Relaxed structures: CaLa2Zn

Biaxial strain was applied to CaLa2Zn in the (100) plane. Positive strain is tensile. Indices refer to the conventional cell of the ordered crystal (P4/mmm). The atoms and the rest of the lattice relaxed, so that the only stress is the imposed one.

CaLa2Zn (P4/mmm), relaxed in PBEsol+D3(BJ) (VASP) (doubtful: it relaxed to a cell whose proportions differ from the given one's by over 8%):
{"group": "P4/mmm", "cell": {"a": 3.779, "c": 8.036}, "sites": [["Ca", "1a", 0, 0, 0], ["La", "2h", 0.5, 0.5, 0.2993], ["Zn", "1b", 0, 0, 0.5]]}

CaLa2Zn (P4/mmm), relaxed in MS-PBEl (VASP):
{"group": "P4/mmm", "cell": {"a": 3.866, "c": 9.059}, "sites": [["Ca", "1a", 0, 0, 0], ["La", "2h", 0.5, 0.5, 0.3192], ["Zn", "1b", 0, 0, 0.5]]}

CaLa2Zn (P4/mmm), relaxed in HSE06 (our DFT code):
{"group": "P4/mmm", "cell": {"a": 3.877, "c": 9.168}, "sites": [["Ca", "1a", 0, 0, 0], ["La", "2h", 0.5, 0.5, 0.3121], ["Zn", "1b", 0, 0, 0.5]]}

CaLa2Zn (P4/mmm), -1.6% biaxial strain in the (100) plane, relaxed in r2SCAN (our DFT code):
{"group": "Pmmm", "cell": {"a": 3.805, "b": 3.919, "c": 8.948}, "sites": [["Ca", "1a", 0, 0, 0], ["La", "2t", 0.5, 0.5, 0.315], ["Zn", "1c", 0, 0, 0.5]]}

CaLa2Zn (P4/mmm), -1.6% biaxial strain in the (100) plane, relaxed in PBEsol (our DFT code):
{"group": "Pmmm", "cell": {"a": 3.749, "b": 3.869, "c": 8.512}, "sites": [["Ca", "1a", 0, 0, 0], ["La", "2t", 0.5, 0.5, 0.3079], ["Zn", "1c", 0, 0, 0.5]]}

CaLa2Zn (P4/mmm), -1.6% biaxial strain in the (100) plane, relaxed in PBEsol+D3(BJ) (VASP):
{"group": "Pmmm", "cell": {"a": 3.719, "b": 3.842, "c": 7.908}, "sites": [["Ca", "1a", 0, 0, 0], ["La", "2t", 0.5, 0.5, 0.2975], ["Zn", "1c", 0, 0, 0.5]]}

CaLa2Zn (P4/mmm), -1.6% biaxial strain in the (100) plane, relaxed in MS-PBEl (VASP):
{"group": "Pmmm", "cell": {"a": 3.805, "b": 3.914, "c": 8.914}, "sites": [["Ca", "1a", 0, 0, 0], ["La", "2t", 0.5, 0.5, 0.3172], ["Zn", "1c", 0, 0, 0.5]]}

CaLa2Zn (P4/mmm), -1.6% biaxial strain in the (100) plane, relaxed in r2SCAN+SOC (our DFT code):
{"group": "Pmmm", "cell": {"a": 3.807, "b": 3.92, "c": 8.935}, "sites": [["Ca", "1a", 0, 0, 0], ["La", "2t", 0.5, 0.5, 0.3149], ["Zn", "1c", 0, 0, 0.5]]}

CaLa2Zn (P4/mmm), -1.6% biaxial strain in the (100) plane, relaxed in HSE06 (our DFT code):
{"group": "Pmmm", "cell": {"a": 3.815, "b": 3.921, "c": 9.02}, "sites": [["Ca", "1a", 0, 0, 0], ["La", "2t", 0.5, 0.5, 0.3105], ["Zn", "1c", 0, 0, 0.5]]}

CaLa2Zn (P4/mmm), -0.8% biaxial strain in the (100) plane, relaxed in r2SCAN (our DFT code):
{"group": "Pmmm", "cell": {"a": 3.836, "b": 3.892, "c": 9.021}, "sites": [["Ca", "1a", 0, 0, 0], ["La", "2t", 0.5, 0.5, 0.3162], ["Zn", "1c", 0, 0, 0.5]]}

CaLa2Zn (P4/mmm), -0.8% biaxial strain in the (100) plane, relaxed in PBEsol (our DFT code):
{"group": "Pmmm", "cell": {"a": 3.78, "b": 3.839, "c": 8.581}, "sites": [["Ca", "1a", 0, 0, 0], ["La", "2t", 0.5, 0.5, 0.3089], ["Zn", "1c", 0, 0, 0.5]]}

CaLa2Zn (P4/mmm), -0.8% biaxial strain in the (100) plane, relaxed in PBEsol+D3(BJ) (VASP):
{"group": "Pmmm", "cell": {"a": 3.749, "b": 3.81, "c": 7.972}, "sites": [["Ca", "1a", 0, 0, 0], ["La", "2t", 0.5, 0.5, 0.2984], ["Zn", "1c", 0, 0, 0.5]]}

CaLa2Zn (P4/mmm), -0.8% biaxial strain in the (100) plane, relaxed in MS-PBEl (VASP):
{"group": "Pmmm", "cell": {"a": 3.835, "b": 3.889, "c": 8.987}, "sites": [["Ca", "1a", 0, 0, 0], ["La", "2t", 0.5, 0.5, 0.3181], ["Zn", "1c", 0, 0, 0.5]]}

CaLa2Zn (P4/mmm), -0.8% biaxial strain in the (100) plane, relaxed in r2SCAN+SOC (our DFT code):
{"group": "Pmmm", "cell": {"a": 3.838, "b": 3.893, "c": 9.007}, "sites": [["Ca", "1a", 0, 0, 0], ["La", "2t", 0.5, 0.5, 0.316], ["Zn", "1c", 0, 0, 0.5]]}

CaLa2Zn (P4/mmm), -0.8% biaxial strain in the (100) plane, relaxed in HSE06 (our DFT code):
{"group": "Pmmm", "cell": {"a": 3.846, "b": 3.899, "c": 9.093}, "sites": [["Ca", "1a", 0, 0, 0], ["La", "2t", 0.5, 0.5, 0.3113], ["Zn", "1c", 0, 0, 0.5]]}

CaLa2Zn (P4/mmm), +0.8% biaxial strain in the (100) plane, relaxed in r2SCAN (our DFT code):
{"group": "Pmmm", "cell": {"a": 3.843, "b": 3.898, "c": 9.166}, "sites": [["Ca", "1a", 0, 0, 0], ["La", "2t", 0.5, 0.5, 0.3188], ["Zn", "1c", 0, 0, 0.5]]}

CaLa2Zn (P4/mmm), +0.8% biaxial strain in the (100) plane, relaxed in PBEsol (our DFT code):
{"group": "Pmmm", "cell": {"a": 3.783, "b": 3.841, "c": 8.719}, "sites": [["Ca", "1a", 0, 0, 0], ["La", "2t", 0.5, 0.5, 0.3109], ["Zn", "1c", 0, 0, 0.5]]}

CaLa2Zn (P4/mmm), +0.8% biaxial strain in the (100) plane, relaxed in PBEsol+D3(BJ) (VASP):
{"group": "Pmmm", "cell": {"a": 3.75, "b": 3.81, "c": 8.101}, "sites": [["Ca", "1a", 0, 0, 0], ["La", "2t", 0.5, 0.5, 0.3003], ["Zn", "1c", 0, 0, 0.5]]}

CaLa2Zn (P4/mmm), +0.8% biaxial strain in the (100) plane, relaxed in MS-PBEl (VASP):
{"group": "Pmmm", "cell": {"a": 3.845, "b": 3.897, "c": 9.132}, "sites": [["Ca", "1a", 0, 0, 0], ["La", "2t", 0.5, 0.5, 0.3203], ["Zn", "1c", 0, 0, 0.5]]}

CaLa2Zn (P4/mmm), +0.8% biaxial strain in the (100) plane, relaxed in r2SCAN+SOC (our DFT code):
{"group": "Pmmm", "cell": {"a": 3.845, "b": 3.899, "c": 9.153}, "sites": [["Ca", "1a", 0, 0, 0], ["La", "2t", 0.5, 0.5, 0.3186], ["Zn", "1c", 0, 0, 0.5]]}

CaLa2Zn (P4/mmm), +0.8% biaxial strain in the (100) plane, relaxed in HSE06 (our DFT code):
{"group": "Pmmm", "cell": {"a": 3.856, "b": 3.908, "c": 9.24}, "sites": [["Ca", "1a", 0, 0, 0], ["La", "2t", 0.5, 0.5, 0.3131], ["Zn", "1c", 0, 0, 0.5]]}

CaLa2Zn (P4/mmm), +1.6% biaxial strain in the (100) plane, relaxed in r2SCAN (our DFT code):
{"group": "Pmmm", "cell": {"a": 3.82, "b": 3.929, "c": 9.239}, "sites": [["Ca", "1a", 0, 0, 0], ["La", "2t", 0.5, 0.5, 0.3202], ["Zn", "1c", 0, 0, 0.5]]}

CaLa2Zn (P4/mmm), +1.6% biaxial strain in the (100) plane, relaxed in PBEsol (our DFT code):
{"group": "Pmmm", "cell": {"a": 3.758, "b": 3.871, "c": 8.789}, "sites": [["Ca", "1a", 0, 0, 0], ["La", "2t", 0.5, 0.5, 0.3121], ["Zn", "1c", 0, 0, 0.5]]}

CaLa2Zn (P4/mmm), +1.6% biaxial strain in the (100) plane, relaxed in PBEsol+D3(BJ) (VASP):
{"group": "Pmmm", "cell": {"a": 3.722, "b": 3.84, "c": 8.165}, "sites": [["Ca", "1a", 0, 0, 0], ["La", "2t", 0.5, 0.5, 0.3013], ["Zn", "1c", 0, 0, 0.5]]}

CaLa2Zn (P4/mmm), +1.6% biaxial strain in the (100) plane, relaxed in MS-PBEl (VASP):
{"group": "Pmmm", "cell": {"a": 3.826, "b": 3.928, "c": 9.204}, "sites": [["Ca", "1a", 0, 0, 0], ["La", "2t", 0.5, 0.5, 0.3215], ["Zn", "1c", 0, 0, 0.5]]}

CaLa2Zn (P4/mmm), +1.6% biaxial strain in the (100) plane, relaxed in r2SCAN+SOC (our DFT code):
{"group": "Pmmm", "cell": {"a": 3.823, "b": 3.93, "c": 9.225}, "sites": [["Ca", "1a", 0, 0, 0], ["La", "2t", 0.5, 0.5, 0.3201], ["Zn", "1c", 0, 0, 0.5]]}

CaLa2Zn (P4/mmm), +1.6% biaxial strain in the (100) plane, relaxed in HSE06 (our DFT code):
{"group": "Pmmm", "cell": {"a": 3.835, "b": 3.939, "c": 9.313}, "sites": [["Ca", "1a", 0, 0, 0], ["La", "2t", 0.5, 0.5, 0.3142], ["Zn", "1c", 0, 0, 0.5]]}

CaLa2Zn (P4/mmm), +1.6% biaxial strain in the (100) plane, other dimensions held, relaxed in r2SCAN (our DFT code):
{"group": "Pmmm", "cell": {"a": 3.867, "b": 3.929, "c": 9.239}, "sites": [["Ca", "1a", 0, 0, 0], ["La", "2t", 0.5, 0.5, 0.3212], ["Zn", "1c", 0, 0, 0.5]]}

CaLa2Zn (P4/mmm), +1.6% biaxial strain in the (100) plane, other dimensions held, relaxed in PBEsol (our DFT code):
{"group": "Pmmm", "cell": {"a": 3.81, "b": 3.871, "c": 8.789}, "sites": [["Ca", "1a", 0, 0, 0], ["La", "2t", 0.5, 0.5, 0.3132], ["Zn", "1c", 0, 0, 0.5]]}

CaLa2Zn (P4/mmm), +1.6% biaxial strain in the (100) plane, other dimensions held, relaxed in PBEsol+D3(BJ) (VASP):
{"group": "Pmmm", "cell": {"a": 3.779, "b": 3.84, "c": 8.165}, "sites": [["Ca", "1a", 0, 0, 0], ["La", "2t", 0.5, 0.5, 0.3018], ["Zn", "1c", 0, 0, 0.5]]}

CaLa2Zn (P4/mmm), +1.6% biaxial strain in the (100) plane, other dimensions held, relaxed in MS-PBEl (VASP):
{"group": "Pmmm", "cell": {"a": 3.866, "b": 3.928, "c": 9.204}, "sites": [["Ca", "1a", 0, 0, 0], ["La", "2t", 0.5, 0.5, 0.3222], ["Zn", "1c", 0, 0, 0.5]]}

CaLa2Zn (P4/mmm), +1.6% biaxial strain in the (100) plane, other dimensions held, relaxed in r2SCAN+SOC (our DFT code):
{"group": "Pmmm", "cell": {"a": 3.868, "b": 3.93, "c": 9.225}, "sites": [["Ca", "1a", 0, 0, 0], ["La", "2t", 0.5, 0.5, 0.3211], ["Zn", "1c", 0, 0, 0.5]]}

CaLa2Zn (P4/mmm), +1.6% biaxial strain in the (100) plane, other dimensions held, relaxed in HSE06 (our DFT code):
{"group": "Pmmm", "cell": {"a": 3.877, "b": 3.939, "c": 9.313}, "sites": [["Ca", "1a", 0, 0, 0], ["La", "2t", 0.5, 0.5, 0.3145], ["Zn", "1c", 0, 0, 0.5]]}
